Relaxed structures: GaAlAs2

The Al and Ga atoms of GaAlAs2 were arranged in different patterns on the sites that they share. All patterns used one cell of 16 atoms with 8 of these sites, and the atoms and the lattice relaxed.

GaAlAs2 (Ima2), relaxed in PBE (GPAW):
{"group": "Ima2", "cell": {"a": 8.134, "b": 8.133, "c": 11.506}, "sites": [["Al", "4a", 0, 0, 0.9994], ["Al", "4b", 0.25, 0.2492, 0.7497], ["As", "4b", 0.25, 0.0011, 0.8754], ["As", "4b", 0.25, 0.0013, 0.3741], ["As", "8c", 0.0012, 0.2488, 0.1247], ["Ga", "4a", 0, 0, 0.4999], ["Ga", "4b", 0.25, 0.7499, 0.2497]]}

GaAlAs2 (F-43m), relaxed in PBE (GPAW):
{"group": "F-43m", "cell": {"a": 11.503}, "sites": [["Al", "16e", 0.1253, 0.1253, 0.8747], ["As", "4c", 0.25, 0.25, 0.25], ["As", "4d", 0.25, 0.25, 0.75], ["As", "24f", 0, 0, 0.2488], ["Ga", "16e", 0.1248, 0.1248, 0.3752]]}
